Pd4In3 (I4/mmm)

Pd4In3 was derived from Ag4In3 (I4/mmm) by replacing Ag by Pd.

How was it computed?
VASP relaxed the cell in r2SCAN, with PBE PAW potentials (Pd, In_d), a 500 eV cutoff, Gaussian smearing of 0.1 eV. A copy was also relaxed with PBEsol (VASP), the machine-learned potential MACE-MPA-0 and SOGGA11 (VASP).

Computing times, on virtual CPUs of a shared Intel Xeon server
Method | k-points | One run
r2SCAN (VASP) | 11×11×11 | 3.9 min on 8 CPUs
PBEsol (VASP) | 11×11×11 | 2.8 min on 2 CPUs
SOGGA11 (VASP) | 11×11×11 | 3 min on 2 CPUs
r2SCAN+rVV10 (VASP) | 11×11×11 | 7.4 min on 2 CPUs
MACE-MPA-0 | n/a | under 1 s on 1 CPU
One run is the wall time to compute the 7-atom cell from scratch, at fixed geometry with those k-points, plus any analysis of its bands, orbitals and charges, which differs between methods.

SOGGA11 is a GGA of the Minnesota family, which keeps the gradient expansion to second order and was otherwise fitted to molecules. The density of states is a broadened average over interpolated bands, and can be 20% or more from the value at the Fermi level itself.

Where are the atoms?
Tetragonal, I4/mmm (No. 139), with a = 3.502 Å, c = 20.231 Å
Pd 4e (0, 0, 0.1460), 4e (0, 0, 0.4322)
In 2a (0, 0, 0), 4e (0, 0, 0.2971)

What does the calculation predict?
Property | Method and value
Formation energy (eV/atom) | r2SCAN gives −0.439, PBEsol gives −0.402, MACE-MPA-0 gives −0.407, SOGGA11 gives −0.404
Volume per atom (Å³) | r2SCAN gives 17.73, PBEsol gives 17.25, MACE-MPA-0 gives 18.22, SOGGA11 gives 18.61
Bulk modulus (GPa) | MACE-MPA-0 gives 89
Density of states at E_F (states/eV per atom) | r2SCAN gives 0.39, PBEsol gives 0.41, SOGGA11 gives 0.44

It has no band gap in r2SCAN.

What is known of its stability?
At 0 K, MACE-MPA-0 finds a vibration that is very soft or unstable.